Relaxed structures: Sc2V2AsP3O16

In Sc2V2AsP3O16, the spins of the V atoms were started parallel, alternating in sign from one plane of V to the next, or absent. Indices refer to the conventional cell of the ordered crystal (Cm). The atoms, the lattice and the sizes of the moments relaxed in each state.

Sc2V2AsP3O16 (Cm), spins ferromagnetic, relaxed in r2SCAN (VASP):
{"group": "Cm", "cell": {"a": 15.13, "b": 5.337, "c": 7.951, "beta": 121.0}, "sites": [["As", "2a", 0.129, 0.5, 0.9796], ["O", "2a", 0.0193, 0.5, 0.7637], ["O", "2a", 0.0294, 0, 0.2871], ["O", "2a", 0.2261, 0, 0.47], ["O", "2a", 0.2368, 0.5, 0.9691], ["O", "2a", 0.2742, 0.5, 0.528], ["O", "2a", 0.2754, 0, 0.0375], ["O", "2a", 0.4691, 0.5, 0.7213], ["O", "2a", 0.47, 0, 0.2106], ["O", "4b", 0.1293, 0.2414, 0.1067], ["O", "4b", 0.1304, 0.2411, 0.5962], ["O", "4b", 0.3684, 0.2388, 0.9008], ["O", "4b", 0.3722, 0.2607, 0.4061], ["P", "2a", 0.1293, 0, 0.483], ["P", "2a", 0.3694, 0, 0.0154], ["P", "2a", 0.3726, 0.5, 0.5202], ["Sc", "2a", 0.497, 0.5, 0.0031], ["Sc", "2a", 0.4996, 0, 0.4914], ["V", "2a", 0.2506, 0.5, 0.7441], ["V", "2a", 0.2517, 0, 0.2562]]}

Sc2V2AsP3O16 (Cm), spins ferromagnetic, relaxed in PBEsol (Quantum ESPRESSO):
{"group": "Cm", "cell": {"a": 15.026, "b": 5.349, "c": 7.968, "beta": 121.41}, "sites": [["As", "2a", 0.1294, 0.5, 0.9791], ["O", "2a", 0.0169, 0.5, 0.7594], ["O", "2a", 0.0278, 0, 0.2841], ["O", "2a", 0.2284, 0, 0.4709], ["O", "2a", 0.2402, 0.5, 0.97], ["O", "2a", 0.2723, 0.5, 0.5281], ["O", "2a", 0.2731, 0, 0.0366], ["O", "2a", 0.4709, 0.5, 0.7244], ["O", "2a", 0.4714, 0, 0.2131], ["O", "4b", 0.1296, 0.2392, 0.1092], ["O", "4b", 0.1309, 0.2421, 0.5968], ["O", "4b", 0.3679, 0.2393, 0.8994], ["O", "4b", 0.3718, 0.2601, 0.4053], ["P", "2a", 0.1297, 0, 0.4823], ["P", "2a", 0.3689, 0, 0.0155], ["P", "2a", 0.3725, 0.5, 0.521], ["Sc", "2a", 0.4965, 0.5, 0.0025], ["Sc", "2a", 0.4994, 0, 0.491], ["V", "2a", 0.2504, 0.5, 0.7442], ["V", "2a", 0.2519, 0, 0.2564]]}

Sc2V2AsP3O16 (Cm), spins alternating (001) planes, relaxed in r2SCAN (VASP):
{"group": "Cm", "cell": {"a": 15.128, "b": 5.338, "c": 7.95, "beta": 121.0}, "sites": [["As", "2a", 0.371, 0, 0.0204], ["O", "2a", 0.0301, 0.5, 0.7894], ["O", "2a", 0.0309, 0, 0.2787], ["O", "2a", 0.2247, 0.5, 0.9626], ["O", "2a", 0.2259, 0, 0.472], ["O", "2a", 0.2632, 0, 0.0309], ["O", "2a", 0.2739, 0.5, 0.5299], ["O", "2a", 0.4706, 0.5, 0.7129], ["O", "2a", 0.4808, 0, 0.2363], ["O", "4b", 0.1279, 0.2393, 0.594], ["O", "4b", 0.1316, 0.2612, 0.0993], ["O", "4b", 0.3696, 0.2589, 0.4037], ["O", "4b", 0.3707, 0.2586, 0.8932], ["P", "2a", 0.1274, 0, 0.4798], ["P", "2a", 0.1306, 0.5, 0.9847], ["P", "2a", 0.3707, 0.5, 0.5169], ["Sc", "2a", 0.0004, 0.5, 0.5085], ["Sc", "2a", 0.003, 0, 0.997], ["V", "2a", 0.2483, 0.5, 0.7438], ["V", "2a", 0.2494, 0, 0.2559]]}

Sc2V2AsP3O16 (Cm), spins alternating (001) planes, relaxed in PBEsol (Quantum ESPRESSO):
{"group": "Cm", "cell": {"a": 15.017, "b": 5.352, "c": 7.963, "beta": 121.42}, "sites": [["As", "2a", 0.1294, 0.5, 0.9792], ["O", "2a", 0.0166, 0.5, 0.7594], ["O", "2a", 0.0277, 0, 0.2842], ["O", "2a", 0.2286, 0, 0.4713], ["O", "2a", 0.2403, 0.5, 0.9698], ["O", "2a", 0.2723, 0.5, 0.5282], ["O", "2a", 0.273, 0, 0.0364], ["O", "2a", 0.4711, 0.5, 0.7243], ["O", "2a", 0.4715, 0, 0.2131], ["O", "4b", 0.1298, 0.2391, 0.1094], ["O", "4b", 0.1309, 0.242, 0.5971], ["O", "4b", 0.3679, 0.2392, 0.8991], ["O", "4b", 0.3716, 0.2602, 0.405], ["P", "2a", 0.1297, 0, 0.4826], ["P", "2a", 0.3689, 0, 0.0153], ["P", "2a", 0.3725, 0.5, 0.5209], ["Sc", "2a", 0.4966, 0.5, 0.0025], ["Sc", "2a", 0.4994, 0, 0.491], ["V", "2a", 0.2503, 0.5, 0.7442], ["V", "2a", 0.2518, 0, 0.2563]]}

Sc2V2AsP3O16 (Cm), no spin, relaxed in r2SCAN (VASP):
{"group": "Cm", "cell": {"a": 14.74, "b": 5.432, "c": 7.985, "beta": 121.98}, "sites": [["As", "2a", 0.3707, 0, 0.0174], ["O", "2a", 0.0265, 0.5, 0.7861], ["O", "2a", 0.0269, 0, 0.2783], ["O", "2a", 0.2268, 0.5, 0.9599], ["O", "2a", 0.2277, 0, 0.4672], ["O", "2a", 0.2607, 0, 0.0333], ["O", "2a", 0.2702, 0.5, 0.531], ["O", "2a", 0.473, 0.5, 0.7169], ["O", "2a", 0.4841, 0, 0.2369], ["O", "4b", 0.1303, 0.2349, 0.5954], ["O", "4b", 0.1332, 0.2665, 0.0997], ["O", "4b", 0.3682, 0.2634, 0.4047], ["O", "4b", 0.3687, 0.2592, 0.8925], ["P", "2a", 0.1277, 0, 0.4802], ["P", "2a", 0.1305, 0.5, 0.9838], ["P", "2a", 0.3702, 0.5, 0.5178], ["Sc", "2a", 0.0063, 0, 0.0015], ["Sc", "2a", 0.4999, 0, 0.5066], ["V", "2a", 0.248, 0.5, 0.7433], ["V", "2a", 0.2502, 0, 0.255]]}

Sc2V2AsP3O16 (Cm), no spin, relaxed in PBEsol (Quantum ESPRESSO):
{"group": "Cm", "cell": {"a": 14.71, "b": 5.443, "c": 8.006, "beta": 122.92}, "sites": [["As", "2a", 0.1312, 0.5, 0.9845], ["O", "2a", 0.0134, 0.5, 0.7587], ["O", "2a", 0.025, 0, 0.2799], ["O", "2a", 0.2327, 0, 0.4732], ["O", "2a", 0.2445, 0.5, 0.9683], ["O", "2a", 0.2702, 0.5, 0.5314], ["O", "2a", 0.2711, 0, 0.0377], ["O", "2a", 0.4752, 0.5, 0.7238], ["O", "2a", 0.4756, 0, 0.2168], ["O", "4b", 0.1327, 0.2374, 0.5975], ["O", "4b", 0.1329, 0.2341, 0.114], ["O", "4b", 0.3658, 0.2339, 0.8966], ["O", "4b", 0.3673, 0.2639, 0.4007], ["P", "2a", 0.1307, 0, 0.4821], ["P", "2a", 0.3689, 0, 0.0154], ["P", "2a", 0.371, 0.5, 0.5188], ["Sc", "2a", 0.0016, 0.5, 0.4952], ["Sc", "2a", 0.4927, 0.5, 0.9969], ["V", "2a", 0.2481, 0.5, 0.7443], ["V", "2a", 0.2507, 0, 0.2555]]}
